Relaxed structures: Cu3Ge

A uniaxial stress strained Cu3Ge along [100]. Positive strain is tensile. The atoms and the rest of the lattice relaxed, so that the only stress is the imposed one.

Cu3Ge (Pmmn), -2% uniaxial strain along [100], relaxed in r2SCAN (VASP):
{"group": "Pmmn", "origin": 2, "cell": {"a": 4.096, "b": 5.279, "c": 4.557}, "sites": [["Cu", "2a", 0.25, 0.25, 0.1634], ["Cu", "4e", 0.25, 0.0014, 0.6639], ["Ge", "2b", 0.25, 0.75, 0.1767]]}

Cu3Ge (Pmmn), -2% uniaxial strain along [100], relaxed in PBEsol (VASP):
{"group": "Pmmn", "origin": 2, "cell": {"a": 4.084, "b": 5.256, "c": 4.542}, "sites": [["Cu", "2a", 0.25, 0.25, 0.1657], ["Cu", "4e", 0.25, 0.0017, 0.6638], ["Ge", "2b", 0.25, 0.75, 0.1737]]}

Cu3Ge (Pmmn), -1% uniaxial strain along [100], relaxed in r2SCAN (VASP):
{"group": "Pmmn", "origin": 2, "cell": {"a": 4.137, "b": 5.257, "c": 4.541}, "sites": [["Cu", "2a", 0.25, 0.25, 0.1639], ["Cu", "4e", 0.25, 0.0013, 0.6639], ["Ge", "2b", 0.25, 0.75, 0.1767]]}

Cu3Ge (Pmmn), -1% uniaxial strain along [100], relaxed in PBEsol (VASP):
{"group": "Pmmn", "origin": 2, "cell": {"a": 4.126, "b": 5.23, "c": 4.53}, "sites": [["Cu", "2a", 0.25, 0.25, 0.166], ["Cu", "4e", 0.25, 0.0015, 0.6636], ["Ge", "2b", 0.25, 0.75, 0.1736]]}

Cu3Ge (Pmmn), +1% uniaxial strain along [100], relaxed in r2SCAN (VASP):
{"group": "Pmmn", "origin": 2, "cell": {"a": 4.221, "b": 5.217, "c": 4.516}, "sites": [["Cu", "2a", 0.25, 0.25, 0.1647], ["Cu", "4e", 0.25, 0.0011, 0.6636], ["Ge", "2b", 0.25, 0.75, 0.1758]]}

Cu3Ge (Pmmn), +1% uniaxial strain along [100], relaxed in PBEsol (VASP):
{"group": "Pmmn", "origin": 2, "cell": {"a": 4.209, "b": 5.184, "c": 4.507}, "sites": [["Cu", "2a", 0.25, 0.25, 0.1664], ["Cu", "4e", 0.25, 0.0012, 0.6634], ["Ge", "2b", 0.25, 0.75, 0.1729]]}

Cu3Ge (Pmmn), +2% uniaxial strain along [100], relaxed in r2SCAN (VASP):
{"group": "Pmmn", "origin": 2, "cell": {"a": 4.263, "b": 5.199, "c": 4.503}, "sites": [["Cu", "2a", 0.25, 0.25, 0.165], ["Cu", "4e", 0.25, 0.001, 0.6635], ["Ge", "2b", 0.25, 0.75, 0.1752]]}

Cu3Ge (Pmmn), +2% uniaxial strain along [100], relaxed in PBEsol (VASP):
{"group": "Pmmn", "origin": 2, "cell": {"a": 4.251, "b": 5.164, "c": 4.495}, "sites": [["Cu", "2a", 0.25, 0.25, 0.1666], ["Cu", "4e", 0.25, 0.0011, 0.6632], ["Ge", "2b", 0.25, 0.75, 0.1726]]}

Cu3Ge (Pmmn), +2% uniaxial strain along [100], other dimensions held, relaxed in r2SCAN (VASP):
{"group": "Pmmn", "origin": 2, "cell": {"a": 4.263, "b": 5.236, "c": 4.529}, "sites": [["Cu", "2a", 0.25, 0.25, 0.1648], ["Cu", "4e", 0.25, 0.0011, 0.6635], ["Ge", "2b", 0.25, 0.75, 0.1759]]}

Cu3Ge (Pmmn), +2% uniaxial strain along [100], other dimensions held, relaxed in PBEsol (VASP):
{"group": "Pmmn", "origin": 2, "cell": {"a": 4.251, "b": 5.205, "c": 4.518}, "sites": [["Cu", "2a", 0.25, 0.25, 0.1667], ["Cu", "4e", 0.25, 0.0012, 0.6631], ["Ge", "2b", 0.25, 0.75, 0.1729]]}
